Relaxed structures: NbSSe

Sheets with different numbers of (0001) layers were taken from layered NbSSe, stacked as in the bulk. Indices refer to the conventional cell of the ordered crystal (P-3m1). Each sheet stands free in vacuum, and its atoms and in-plane lattice relaxed.

A sheet of NbSSe (P-3m1), 4 layers, relaxed in PBE+D3(BJ) (VASP):
12
Lattice="3.3684 0 0 -1.6842 2.9171 0 0 0 34.401" pbc="T T F"
Se 1.684 0.972 6.458
Nb 0 1.945 8.202
S 1.684 0.972 9.698
S 0 1.945 12.466
Nb 1.684 0.972 13.966
Se 0 1.945 15.701
Se 1.684 0.972 18.7
Nb 0 1.945 20.435
S 1.684 0.972 21.935
S 0 1.945 24.703
Nb 1.684 0.972 26.199
Se 0 1.945 27.943
